Relaxed structures: RuAl

In RuAl, every Ru atom was replaced by Ni or Ir. Each began in the structure of RuAl, and the atoms and the lattice relaxed within its symmetry.

NiAl (Pm-3m), held on the lattice of RuAl, spin-polarized, relaxed in PBE (VASP):
{"group": "Pm-3m", "cell": {"a": 3.003}, "sites": [["Al", "1a", 0, 0, 0], ["Ni", "1b", 0.5, 0.5, 0.5]]}

NiAl (Pm-3m), held on the lattice of RuAl, spin-polarized, relaxed in PBEsol (Quantum ESPRESSO):
{"group": "Pm-3m", "cell": {"a": 2.975}, "sites": [["Al", "1a", 0, 0, 0], ["Ni", "1b", 0.5, 0.5, 0.5]]}
